Monoclinic PdCdO3 from first principles

The starting structure is that of Ag2O3 (Fdd2), with Ag replaced by equal parts of Pd and Cd in one ordered arrangement.

Method
PBEsol: plane-wave DFT (VASP), gave the structure
SevenNet-l3i5+D3(BJ): machine-learned potential, relaxed for itself

Computing times, on virtual CPUs of a shared server
Method | k-points | One run
PBEsol (VASP) | 7×5×7 | 4.9 min on 2 CPUs
HSE06 (VASP) | 4×3×4 | 19 min on 16 CPUs
SevenNet-l3i5+D3(BJ) | n/a | 1 s on 1 CPU
One run is the wall time to compute the 10-atom cell from scratch, at fixed geometry with those k-points, plus any analysis of its bands, orbitals and charges, which differs between methods.

Structure
The crystal is monoclinic (Cc). Its primitive cell in POSCAR format:
PdCdO3
1.0
3.4167 0 0.4634
-1.0545 0 5.2584
1.7084 -7.0986 0.2317
O Pd Cd
6 2 2
Direct
0.4789 0.4598 0.3793
0.3977 0.0691 0.9423
0.8581 0.9598 0.6207
0.5497 0.9786 0.2852
0.34 0.5691 0.0577
0.8349 0.4786 0.7148
0.6133 0.7627 0.8436
0.4569 0.2627 0.1564
0.0043 0.7298 0.3554
0.3597 0.2298 0.6446

Cd has 6 O at 2.20 to 2.39 Å; Pd has 4 O at 1.89 to 1.94 Å.

Stability
At 0 K, SevenNet-l3i5+D3(BJ) finds no imaginary vibration in a supercell of 40 atoms.

Properties
Method | Formation energy (eV/atom) | Volume per atom (Å³) | Bulk modulus (GPa) | Highest TO phonon at Γ (cm⁻¹)
PBEsol | −0.484 | 13.10 | n/a | 684
SevenNet-l3i5+D3(BJ) | −0.448 | 13.59 | 92 | 602

It has no band gap in PBEsol. In GPAW, PBEsol gives a formation energy of −0.430 eV/atom.